Trigonal Rh3P3I5Br from first principles

Rh3P3I5Br was modelled from RhPCl2 (P3m1) by replacing 83.3% of the Cl by I in an ordered pattern, then replacing Cl by Br.

Method
The geometry is from r2SCAN+D3(BJ) (our DFT code, 500 eV cutoff) under symmetry constraints. Values from the hybrid HSE06+D3(BJ) (VASP) and rVV10 (our DFT code) follow a separate relaxation.

Computing times, on virtual CPUs of a shared AMD EPYC server
Method | k-points | One run
r2SCAN+D3(BJ) (our DFT code) | 4×4×3 | 58 s on 1 CPU
r2SCAN+D3(BJ) (VASP) | 4×4×3 | not given
rVV10 (our DFT code) | 4×4×3 | 45 s on 1 CPU
r2SCAN+D3(BJ)-ATM+SOC (our DFT code) | 4×4×3 | 82 s on 2 CPUs
HISS+SOC (our DFT code) | 2×2×2 | 4.3 min on 2 CPUs
HSE06+D3(BJ) (VASP) | 3×3×2 | not given
One run is the wall time to compute the 12-atom cell from scratch, at fixed geometry with those k-points, plus any analysis of its bands, orbitals and charges, which differs between methods. Semilocal runs correct the energies, forces and stresses of HSE06+D3(BJ) (VASP) for a coarse k-mesh, and a single run's time leaves them out.

Spin-orbit coupling is left out of the properties listed below, though the crystal holds I. The formation energy's elemental references include the Br2 molecule, the I2 molecule and orthorhombic P. HSE06+D3(BJ) (VASP): In tests on layered crystals, this functional made a layer's own lattice about 1% too small, and put the layers about 3% too close. The HSE06+D3(BJ) k-mesh is coarse, which can put its gap about 0.1 eV off. A review of the runs doubts the band gap from r2SCAN+D3(BJ) (our DFT code), as a threshold in the analysis may have set a very small gap to zero, or decided whether a gap counts as direct.

Properties
Method | Band gap (eV) | Formation energy (eV/atom) | Volume per atom (Å³) | Bulk modulus (GPa)
r2SCAN+D3(BJ) | 0.00 | −0.544 | 25.15 | n/a
HSE06+D3(BJ) | 0.48 | −0.666 | 23.82 | n/a
rVV10 | 0.00 | −0.536 | 26.02 | 41

It has no band gap in r2SCAN+D3(BJ). VdW-DF2 in the program VASP disagrees on the volume per atom, giving 28.58 Å³.

Stability
At 0 K, r2SCAN+D3(BJ) finds no imaginary vibration at the zone centre.

Structure
The crystal is trigonal (P31m). Its primitive cell in POSCAR format:
Rh3P3I5Br
1.0
0 6.4281 0
-5.5669 -3.214 0
0 0 8.435
P I Br Rh
3 5 1 3
Direct
0.3316 0 0.1156
0.6667 0.6649 0.1156
0.0018 0.3351 0.1156
0.3334 0 0.4002
0.6667 0.6668 0.4002
0.9999 0.3332 0.4002
0 0.6667 0.7896
0.3333 0.3333 0.7896
0.6667 0 0.8076
0.9989 0 0.9996
0.3344 0.6678 0.9996
0.6667 0.3322 0.9996